Relaxed structures: Sb2Te3

Biaxial strain was applied to Sb2Te3 in the (10-10) plane. Positive strain is tensile. The atoms and the rest of the lattice relaxed, so that the only stress is the imposed one.

Sb2Te3 (R-3m), -1.5% biaxial strain in the (10-10) plane, relaxed in r2SCAN+D3(BJ) (VASP):
{"group": "C2/m", "cell": {"a": 7.616, "b": 4.235, "c": 19.467, "beta": 96.59}, "sites": [["Sb", "4i", 0.0573, 0, 0.1541], ["Sb", "4i", 0.1405, 0, 0.4507], ["Te", "4i", 0.0317, 0.5, 0.638], ["Te", "4i", 0.1336, 0.5, 0.935], ["Te", "4i", 0.2344, 0, 0.7499]]}

Sb2Te3 (R-3m), -1.5% biaxial strain in the (10-10) plane, relaxed in rev-vdW-DF2 (VASP):
{"group": "C2/m", "cell": {"a": 7.673, "b": 4.273, "c": 19.42, "beta": 96.67}, "sites": [["Sb", "4i", 0.0522, 0, 0.1525], ["Sb", "4i", 0.1423, 0, 0.4493], ["Te", "4i", 0.0392, 0.5, 0.6397], ["Te", "4i", 0.1407, 0.5, 0.9374], ["Te", "4i", 0.242, 0, 0.75]]}

Sb2Te3 (R-3m), -0.75% biaxial strain in the (10-10) plane, relaxed in r2SCAN+D3(BJ) (VASP):
{"group": "C2/m", "cell": {"a": 7.534, "b": 4.268, "c": 19.628, "beta": 96.87}, "sites": [["Sb", "4i", 0.054, 0, 0.1558], ["Sb", "4i", 0.1444, 0, 0.4503], ["Te", "4i", 0.039, 0.5, 0.6369], ["Te", "4i", 0.1386, 0.5, 0.9323], ["Te", "4i", 0.2417, 0, 0.7478]]}

Sb2Te3 (R-3m), -0.75% biaxial strain in the (10-10) plane, relaxed in rev-vdW-DF2 (VASP):
{"group": "C2/m", "cell": {"a": 7.593, "b": 4.305, "c": 19.58, "beta": 96.94}, "sites": [["Sb", "4i", 0.0518, 0, 0.1531], ["Sb", "4i", 0.1449, 0, 0.4489], ["Te", "4i", 0.0422, 0.5, 0.6393], ["Te", "4i", 0.1422, 0.5, 0.9363], ["Te", "4i", 0.2451, 0, 0.7492]]}

Sb2Te3 (R-3m), +0.75% biaxial strain in the (10-10) plane, relaxed in r2SCAN+D3(BJ) (VASP):
{"group": "C2/m", "cell": {"a": 7.393, "b": 4.332, "c": 19.954, "beta": 97.55}, "sites": [["Sb", "4i", 0.0519, 0, 0.158], ["Sb", "4i", 0.153, 0, 0.4504], ["Te", "4i", 0.0485, 0.5, 0.6359], ["Te", "4i", 0.1456, 0.5, 0.929], ["Te", "4i", 0.248, 0.5, 0.2541]]}

Sb2Te3 (R-3m), +0.75% biaxial strain in the (10-10) plane, relaxed in rev-vdW-DF2 (VASP):
{"group": "C2/m", "cell": {"a": 7.447, "b": 4.37, "c": 19.909, "beta": 97.68}, "sites": [["Sb", "4i", 0.0509, 0, 0.154], ["Sb", "4i", 0.1531, 0, 0.4485], ["Te", "4i", 0.0484, 0.5, 0.6389], ["Te", "4i", 0.1471, 0.5, 0.9345], ["Te", "4i", 0.2478, 0.5, 0.2515]]}

Sb2Te3 (R-3m), +1.5% biaxial strain in the (10-10) plane, relaxed in r2SCAN+D3(BJ) (VASP):
{"group": "C2/m", "cell": {"a": 7.348, "b": 4.364, "c": 20.115, "beta": 97.83}, "sites": [["Sb", "4i", 0.0525, 0, 0.1592], ["Sb", "4i", 0.1539, 0, 0.4503], ["Te", "4i", 0.0494, 0.5, 0.6354], ["Te", "4i", 0.1456, 0.5, 0.9272], ["Te", "4i", 0.2474, 0.5, 0.2548]]}

Sb2Te3 (R-3m), +1.5% biaxial strain in the (10-10) plane, relaxed in rev-vdW-DF2 (VASP):
{"group": "C2/m", "cell": {"a": 7.397, "b": 4.403, "c": 20.072, "beta": 98.02}, "sites": [["Sb", "4i", 0.0508, 0, 0.1547], ["Sb", "4i", 0.1532, 0, 0.4482], ["Te", "4i", 0.0491, 0.5, 0.6386], ["Te", "4i", 0.1473, 0.5, 0.9332], ["Te", "4i", 0.2475, 0.5, 0.2521]]}

Sb2Te3 (R-3m), +1.5% biaxial strain in the (10-10) plane, other dimensions held, relaxed in r2SCAN+D3(BJ) (VASP):
{"group": "C2/m", "cell": {"a": 7.448, "b": 4.364, "c": 20.083, "beta": 97.1}, "sites": [["Sb", "4i", 0.0576, 0, 0.1603], ["Sb", "4i", 0.1539, 0, 0.4504], ["Te", "4i", 0.0451, 0.5, 0.6348], ["Te", "4i", 0.1384, 0.5, 0.9255], ["Te", "4i", 0.2482, 0, 0.7443]]}
